Relaxed structures: Nb2W2Ge3Si5

In Nb2W2Ge3Si5, one Ge atom in 6 (site 2 of 3) was replaced by As, Sb or Bi. All runs used one cell of 24 atoms, in which the atoms and the lattice relaxed.

Nb2W2Ge3Si5 (Pmm2), relaxed in GAM (VASP):
{"group": "Pmm2", "cell": {"a": 4.519, "b": 4.521, "c": 8.093}, "sites": [["Ge", "1a", 0, 0, 0.3273], ["Ge", "1a", 0, 0, 0.6747], ["Ge", "1d", 0.5, 0.5, 0.3292], ["Nb", "1a", 0, 0, 0.0003], ["Nb", "1c", 0.5, 0, 0.5031], ["Si", "1b", 0, 0.5, 0.1628], ["Si", "1b", 0, 0.5, 0.8328], ["Si", "1c", 0.5, 0, 0.1631], ["Si", "1c", 0.5, 0, 0.8327], ["Si", "1d", 0.5, 0.5, 0.6728], ["W", "1b", 0, 0.5, 0.5039], ["W", "1d", 0.5, 0.5, 0.9971]]}

As substituting for Ge (site 2 of 3) in Nb2W2Ge3Si5 (Pmm2), 1 in 6, relaxed in r2SCAN (VASP):
24
Lattice="-4.651 -4.6483 0 4.651 -4.6483 0 0 -4.6483 8.0959" pbc="T T T"
W -2.326 -6.973 0.025
W 2.326 -6.973 0.025
Nb 0 -4.648 0.016
Nb 0 0 0
Si 0 -7.004 1.307
Si -2.351 -4.648 1.311
Si 2.351 -4.648 1.311
Si 0 -2.293 1.307
Ge 0 -9.297 2.682
Si -2.326 -6.973 2.68
Si 2.326 -6.973 2.68
As 0 -4.648 2.691
Nb 0 -6.951 4.016
W -2.313 -4.648 4.006
W 2.313 -4.648 4.006
Nb 0 -2.346 4.016
Ge 0 -9.297 5.418
Ge -2.326 -6.973 5.383
Ge 2.326 -6.973 5.383
Ge 0 -4.648 5.451
Si 0 -11.612 6.809
Si -2.32 -9.297 6.814
Si 2.32 -9.297 6.814
Si 0 -6.981 6.809

As substituting for Ge (site 2 of 3) in Nb2W2Ge3Si5 (Pmm2), 1 in 6, relaxed in PBEsol (VASP):
24
Lattice="-4.6284 -4.6252 0 4.6284 -4.6252 0 0 -4.6252 8.0969" pbc="T T T"
W -2.314 -6.938 0.025
W 2.314 -6.938 0.025
Nb 0 -4.625 0.015
Si 0 -6.966 1.312
Si -2.338 -4.625 1.314
Si 2.338 -4.625 1.314
Si 0 -2.284 1.312
Ge 0 -9.25 2.682
Si -2.314 -6.938 2.68
Si 2.314 -6.938 2.68
As 0 -4.625 2.69
Nb 0 -6.917 4.017
W -2.302 -4.625 4.008
W 2.302 -4.625 4.008
Nb 0 -2.334 4.017
Ge 0 -9.25 5.417
Ge -2.314 -6.938 5.387
Ge 2.314 -6.938 5.387
Ge 0 -4.625 5.45
Si 0 -11.555 6.804
Si -2.309 -9.25 6.81
Si 2.309 -9.25 6.81
Si 0 -6.946 6.804
Nb 0 -4.625 8.096

As substituting for Ge (site 2 of 3) in Nb2W2Ge3Si5 (Pmm2), 1 in 6, relaxed in GAM (VASP):
24
Lattice="-4.5221 -4.5199 0 4.5221 -4.5199 0 0 -4.5199 8.0718" pbc="T T T"
W -2.261 -6.78 0.024
W 2.261 -6.78 0.024
Nb 0 -4.52 0.016
Nb 0 0 0
Si 0 -6.8 1.342
Si -2.28 -4.52 1.343
Si 2.28 -4.52 1.343
Si 0 -2.239 1.342
Ge 0 -9.04 2.638
Si -2.261 -6.78 2.639
Si 2.261 -6.78 2.639
As 0 -4.52 2.639
Nb 0 -6.762 3.999
W -2.247 -4.52 3.995
W 2.247 -4.52 3.995
Nb 0 -2.278 3.999
Ge 0 -9.04 5.429
Ge -2.261 -6.78 5.411
Ge 2.261 -6.78 5.411
Ge 0 -4.52 5.45
Si 0 -11.296 6.759
Si -2.259 -9.04 6.762
Si 2.259 -9.04 6.762
Si 0 -6.784 6.759

Sb substituting for Ge (site 2 of 3) in Nb2W2Ge3Si5 (Pmm2), 1 in 6, relaxed in r2SCAN (VASP):
24
Lattice="-4.6784 -4.6761 0 4.6784 -4.6761 0 0 -4.6761 8.1527" pbc="T T T"
W -2.339 -7.014 0.029
W 2.339 -7.014 0.029
Si 0 -7.071 1.292
Si -2.394 -4.676 1.288
Si 2.394 -4.676 1.288
Si 0 -2.281 1.292
Ge 0 -9.352 2.696
Si -2.339 -7.014 2.715
Si 2.339 -7.014 2.715
Sb 0 -4.676 2.685
Nb 0 -11.665 4.077
W -2.309 -9.352 4.069
W 2.309 -9.352 4.069
Nb 0 -7.04 4.077
Ge -2.339 -7.014 5.434
Ge 2.339 -7.014 5.434
Ge 0 -9.352 5.461
Ge 0 -4.676 5.495
Si 0 -11.683 6.855
Si -2.332 -9.352 6.854
Si 2.332 -9.352 6.854
Si 0 -7.021 6.855
Nb 0 -9.352 8.128
Nb 0 -4.676 8.139

Sb substituting for Ge (site 2 of 3) in Nb2W2Ge3Si5 (Pmm2), 1 in 6, relaxed in PBEsol (VASP):
24
Lattice="-4.6559 -4.6531 0 4.6559 -4.6531 0 0 -4.6531 8.1513" pbc="T T T"
W -2.328 -6.98 0.029
W 2.328 -6.98 0.029
Si 0 -7.038 1.296
Si -2.384 -4.653 1.29
Si 2.384 -4.653 1.29
Si 0 -2.268 1.296
Ge 0 -9.306 2.697
Si -2.328 -6.98 2.714
Si 2.328 -6.98 2.714
Sb 0 -4.653 2.685
Nb 0 -11.607 4.077
W -2.297 -9.306 4.069
W 2.297 -9.306 4.069
Nb 0 -7.006 4.077
Ge -2.328 -6.98 5.435
Ge 2.328 -6.98 5.435
Ge 0 -9.306 5.463
Ge 0 -4.653 5.493
Si 0 -11.625 6.848
Si -2.321 -9.306 6.849
Si 2.321 -9.306 6.849
Si 0 -6.987 6.848
Nb 0 -9.306 8.128
Nb 0 -4.653 8.136

Sb substituting for Ge (site 2 of 3) in Nb2W2Ge3Si5 (Pmm2), 1 in 6, relaxed in GAM (VASP):
24
Lattice="-4.5489 -4.5467 0 4.5489 -4.5467 0 0 -4.5467 8.1209" pbc="T T T"
W -2.274 -6.82 0.027
W 2.274 -6.82 0.027
Si 0 -6.877 1.328
Si -2.331 -4.547 1.324
Si 2.331 -4.547 1.324
Si 0 -2.216 1.328
Sb 0 -4.547 2.642
Ge 0 -9.093 2.652
Si -2.274 -6.82 2.662
Si 2.274 -6.82 2.662
W -2.25 -9.093 4.047
W 2.25 -9.093 4.047
Nb 0 -11.343 4.051
Nb 0 -6.844 4.051
Ge 0 -9.093 5.477
Ge -2.274 -6.82 5.455
Ge 2.274 -6.82 5.455
Ge 0 -4.547 5.482
Si 0 -11.363 6.8
Si -2.27 -9.093 6.8
Si 2.27 -9.093 6.8
Si 0 -6.824 6.8
Nb 0 -9.093 8.106
Nb 0 -4.547 8.104

Bi substituting for Ge (site 2 of 3) in Nb2W2Ge3Si5 (Pmm2), 1 in 6, relaxed in r2SCAN (VASP):
24
Lattice="-4.6935 -4.6905 0 4.6935 -4.6905 0 0 -4.6905 8.194" pbc="T T T"
W -2.347 -7.036 0.031
W 2.347 -7.036 0.031
Si 0 -7.123 1.279
Si -2.429 -4.69 1.271
Si 2.429 -4.69 1.271
Si 0 -2.258 1.279
Ge 0 -9.381 2.714
Si -2.347 -7.036 2.743
Si 2.347 -7.036 2.743
Bi 0 -4.69 2.686
Nb 0 -11.681 4.115
W -2.288 -9.381 4.114
W 2.288 -9.381 4.114
Nb 0 -7.08 4.115
Ge 0 -9.381 5.498
Ge -2.347 -7.036 5.468
Ge 2.347 -7.036 5.468
Ge 0 -4.69 5.531
Si 0 -11.718 6.886
Si -2.338 -9.381 6.884
Si 2.338 -9.381 6.884
Si 0 -7.044 6.886
Nb 0 -9.381 8.146
Nb 0 -4.69 8.17

Bi substituting for Ge (site 2 of 3) in Nb2W2Ge3Si5 (Pmm2), 1 in 6, relaxed in PBEsol (VASP):
24
Lattice="-4.67 -4.6665 0 4.67 -4.6665 0 0 -4.6665 8.191" pbc="T T T"
W -2.335 -7 0.031
W 2.335 -7 0.031
Si 0 -7.085 1.284
Si -2.416 -4.666 1.275
Si 2.416 -4.666 1.275
Si 0 -2.248 1.284
Ge 0 -9.333 2.714
Si -2.335 -7 2.738
Si 2.335 -7 2.738
Bi 0 -4.666 2.686
Nb 0 -11.621 4.113
W -2.276 -9.333 4.112
W 2.276 -9.333 4.112
Nb 0 -7.045 4.113
Ge 0 -9.333 5.498
Ge -2.335 -7 5.468
Ge 2.335 -7 5.468
Ge 0 -4.666 5.528
Si 0 -11.658 6.879
Si -2.326 -9.333 6.878
Si 2.326 -9.333 6.878
Si 0 -7.008 6.879
Nb 0 -9.333 8.145
Nb 0 -4.666 8.165

Bi substituting for Ge (site 2 of 3) in Nb2W2Ge3Si5 (Pmm2), 1 in 6, relaxed in GAM (VASP):
24
Lattice="-4.5675 -4.5642 0 4.5675 -4.5642 0 0 -4.5642 8.1627" pbc="T T T"
W -2.284 -6.846 0.029
W 2.284 -6.846 0.029
Si 0 -6.939 1.313
Si -2.375 -4.564 1.311
Si 2.375 -4.564 1.311
Si 0 -2.19 1.313
Bi 0 -4.564 2.642
Ge 0 -9.128 2.672
Si -2.284 -6.846 2.684
Si 2.284 -6.846 2.684
Nb 0 -11.365 4.09
W -2.23 -9.128 4.089
W 2.23 -9.128 4.089
Nb 0 -6.892 4.09
Ge 0 -9.128 5.515
Ge -2.284 -6.846 5.489
Ge 2.284 -6.846 5.489
Ge 0 -4.564 5.518
Si 0 -11.405 6.834
Si -2.278 -9.128 6.835
Si 2.278 -9.128 6.835
Si 0 -6.852 6.834
Nb 0 -9.128 8.123
Nb 0 -4.564 8.133
